Computed properties of Mg3SnSe2Te2 (R3m)

Mg3SnSe2Te2 was built from Pb3SnSe2Te2 (R3m; itself made from PbTe by substitution) by replacing Pb by Mg.

Method
We optimised the atoms and lattice with plane-wave r2SCAN in VASP, keeping the symmetry. For comparison we relaxed it with PBEsol (VASP) and the machine-learned potential PET-MAD-S 1.6.

Computing times, on virtual CPUs of a shared Intel Xeon server
Method | k-points | One run
r2SCAN (VASP) | 12×12×12 | 4.1 min on 12 CPUs
PBEsol (VASP) | 12×12×12 | 2.5 min on 4 CPUs
PET-MAD-S 1.6 | n/a | under 1 s on 1 CPU
One run is the wall time to compute the 8-atom cell from scratch, at fixed geometry with those k-points, plus any analysis of its bands, orbitals and charges, which differs between methods.

Spin-orbit coupling is left out of the properties listed below, though the crystal holds Te.

Structure
The crystal is trigonal (R3m). Its primitive cell in POSCAR format:
Mg3SnSe2Te2
1.0
-4.1219 0 0
2.0609 -3.5697 0
2.0609 1.1899 13.608
Se Sn Te Mg
2 1 2 3
Direct
0.4996 0.2498 0.7493
0.0189 0.5095 0.5284
0.2598 0.1299 0.3897
0.9925 0.9963 0.9888
0.4945 0.7473 0.2418
0.238 0.619 0.8569
0.755 0.8775 0.6325
0.7417 0.3709 0.1126

Sn has 3 Se at 3.04 and 3 Te at 3.12 Å.

Properties
Property | r2SCAN | PBEsol | PET-MAD-S 1.6
Band gap (eV) | 0.64 | 0.27 | n/a
Formation energy (eV/atom) | −0.948 | −0.834 | −0.961
Volume per atom (Å³) | 25.03 | 24.52 | 25.03
Bulk modulus (GPa) | n/a | n/a | 52
Harmonic-mean electron mass (m_e) | 0.251 | n/a | n/a
Harmonic-mean hole mass (m_e) | 0.50 | n/a | n/a

In r2SCAN the gap is indirect; the valence edge is mainly Se p, Te p and Sn s; the conduction edge is mainly Mg s and Sn p.

Stability
At 0 K, PET-MAD-S 1.6 finds no imaginary vibration in a supercell of 32 atoms.